Relaxed structures: Ge2Sb2Te5

A uniaxial stress strained Ge2Sb2Te5 along [1-100]. Positive strain is tensile. Indices refer to the conventional cell of the ordered crystal (P-3m1). The atoms and the rest of the lattice relaxed, so that the only stress is the imposed one.

Ge2Sb2Te5 (P-3m1), -1% uniaxial strain along [1-100], relaxed in rev-vdW-DF2 (VASP):
{"group": "C2/m", "cell": {"a": 7.332, "b": 4.284, "c": 17.208, "beta": 90.31}, "sites": [["Ge", "4i", 0.1667, 0.5, 0.1004], ["Sb", "4i", 0, 0, 0.6834], ["Te", "2a", 0, 0, 0], ["Te", "4i", 0.1664, 0.5, 0.8016], ["Te", "4i", 0.1668, 0.5, 0.4175]]}

Ge2Sb2Te5 (P-3m1), -0.5% uniaxial strain along [1-100], relaxed in rev-vdW-DF2 (VASP):
{"group": "C2/m", "cell": {"a": 7.369, "b": 4.28, "c": 17.173, "beta": 90.15}, "sites": [["Ge", "4i", 0.1667, 0.5, 0.1005], ["Sb", "4i", 0, 0, 0.6833], ["Te", "2a", 0, 0, 0], ["Te", "4i", 0.1666, 0.5, 0.8015], ["Te", "4i", 0.1667, 0.5, 0.4176]]}

Ge2Sb2Te5 (P-3m1), +0.5% uniaxial strain along [1-100], relaxed in rev-vdW-DF2 (VASP):
{"group": "C2/m", "cell": {"a": 7.443, "b": 4.272, "c": 17.107, "beta": 90.16}, "sites": [["Ge", "4i", 0.1666, 0.5, 0.8995], ["Sb", "4i", 0, 0, 0.6832], ["Te", "2a", 0, 0, 0], ["Te", "4i", 0.1666, 0.5, 0.5823], ["Te", "4i", 0.1668, 0.5, 0.1987]]}

Ge2Sb2Te5 (P-3m1), +1% uniaxial strain along [1-100], relaxed in rev-vdW-DF2 (VASP):
{"group": "C2/m", "cell": {"a": 7.48, "b": 4.269, "c": 17.063, "beta": 90.29}, "sites": [["Ge", "4i", 0.1666, 0.5, 0.8994], ["Sb", "4i", 0, 0, 0.6829], ["Te", "2a", 0, 0, 0], ["Te", "4i", 0.1665, 0.5, 0.582], ["Te", "4i", 0.1669, 0.5, 0.1988]]}

Ge2Sb2Te5 (P-3m1), +1% uniaxial strain along [1-100], other dimensions held, relaxed in rev-vdW-DF2 (VASP):
{"group": "C2/m", "cell": {"a": 7.48, "b": 4.276, "c": 17.136, "beta": 90.0}, "sites": [["Ge", "4i", 0.1673, 0.5, 0.1004], ["Sb", "4i", 0.0021, 0, 0.3164], ["Te", "2a", 0, 0, 0], ["Te", "4i", 0.1658, 0.5, 0.8016], ["Te", "4i", 0.1691, 0.5, 0.4169]]}
